FeBiI (Pmn21)

The starting structure is that of FeTe2 (Pnnm), with Te replaced by equal parts of Bi and I in one ordered arrangement.

How was it computed?
PBEsol: plane-wave DFT (VASP), gave the structure
PET-OMat-S: machine-learned potential, relaxed for itself

Computing times, on virtual CPUs of a shared server
Method | k-points | One run
PBEsol (VASP) | 10×7×6 | 2.5 min on 8 CPUs
PET-OMat-S | n/a | under 1 s on 1 CPU
One run is the wall time to compute the 6-atom cell from scratch, at fixed geometry with those k-points, plus any analysis of its bands, orbitals and charges, which differs between methods.

The density of states is a broadened average over interpolated bands, and can be 20% or more from the value at the Fermi level itself. The formation energy's elemental references include the I2 molecule. Bulk FeBiI was computed with parallel spins. At its relaxed geometry under PBEsol, one antiparallel start ends about 75 meV per magnetic atom higher, and no other order was tried.

What does the calculation predict?
Formation energy (eV/atom): PBEsol gives 0.075, PET-OMat-S gives 0.160
Spin moment per atom (μB): PBEsol gives 0.55
Volume per atom (Å³): PBEsol gives 23.70, PET-OMat-S gives 24.57
Bulk modulus (GPa): PET-OMat-S gives 66
Density of states at E_F (states/eV per atom): PBEsol gives 0.73

It has no band gap in PBEsol, and the states at the Fermi level are mainly Fe d. In Quantum ESPRESSO, PBEsol gives a density of states at E_F of 0.66 states/eV per atom. Local-orbital PBE in the program SIESTA disagrees on the density of states at E_F, giving 1.04 states/eV per atom.

What is known of its stability?
At 0 K, PET-OMat-S finds no imaginary vibration in a supercell of 48 atoms. In PBEsol it is unstable against its elements.

Where are the atoms?
The crystal is orthorhombic (Pmn21). Its primitive cell in fractional coordinates:
a, b, c = 3.734, 5.839, 6.522 Å; α, β, γ = 90°, 90°, 90°
Fe 0 0.7453 0.0059
Fe 0.5 0.2547 0.5059
I 0 0.5387 0.6493
I 0.5 0.4613 0.1493
Bi 0 0.9837 0.3448
Bi 0.5 0.0163 0.8448